Relaxed structures: Fe2Al9

In Fe2Al9, every Fe atom was replaced by Cr or Cu. Each began in the structure of Fe2Al9, and the atoms and the lattice relaxed within its symmetry.

Fe2Al9 (P21/c), relaxed in r2SCAN (VASP):
{"group": "P2_1/c", "cell": {"a": 6.093, "b": 6.306, "c": 8.59, "beta": 95.24}, "sites": [["Al", "2a", 0, 0, 0], ["Al", "4e", 0.0759, 0.693, 0.2244], ["Al", "4e", 0.2221, 0.12, 0.5456], ["Al", "4e", 0.3901, 0.6871, 0.4951], ["Al", "4e", 0.4183, 0.0477, 0.2695], ["Fe", "4e", 0.263, 0.1176, 0.8347]]}

Fe2Al9 (P21/c), relaxed in PBEsol (VASP):
{"group": "P2_1/c", "cell": {"a": 6.097, "b": 6.312, "c": 8.614, "beta": 95.2}, "sites": [["Al", "2a", 0, 0, 0], ["Al", "4e", 0.0761, 0.6948, 0.226], ["Al", "4e", 0.2201, 0.1194, 0.5459], ["Al", "4e", 0.3907, 0.6874, 0.4953], ["Al", "4e", 0.4167, 0.0461, 0.2697], ["Fe", "4e", 0.2636, 0.1176, 0.8348]]}

Cr2Al9 (P21/c), spin-polarized, unstable to distortion according to a learned potential, relaxed in PBEsol (VASP):
{"group": "P2_1/c", "cell": {"a": 5.104, "b": 7.308, "c": 8.924, "beta": 92.65}, "sites": [["Al", "2a", 0, 0, 0], ["Al", "4e", 0.1142, 0.1538, 0.4406], ["Al", "4e", 0.1791, 0.6813, 0.8104], ["Al", "4e", 0.3222, 0.0025, 0.6881], ["Al", "4e", 0.466, 0.6633, 0.565], ["Cr", "4e", 0.298, 0.1539, 0.1824]]}

Cu2Al9 (P21/c), relaxed in PBEsol (VASP):
{"group": "P2_1/c", "cell": {"a": 6.194, "b": 6.263, "c": 8.94, "beta": 97.64}, "sites": [["Al", "2a", 0, 0, 0], ["Al", "4e", 0.0862, 0.7098, 0.2343], ["Al", "4e", 0.1991, 0.1103, 0.5479], ["Al", "4e", 0.3854, 0.7178, 0.4927], ["Al", "4e", 0.3975, 0.0192, 0.2636], ["Cu", "4e", 0.2739, 0.1245, 0.8392]]}
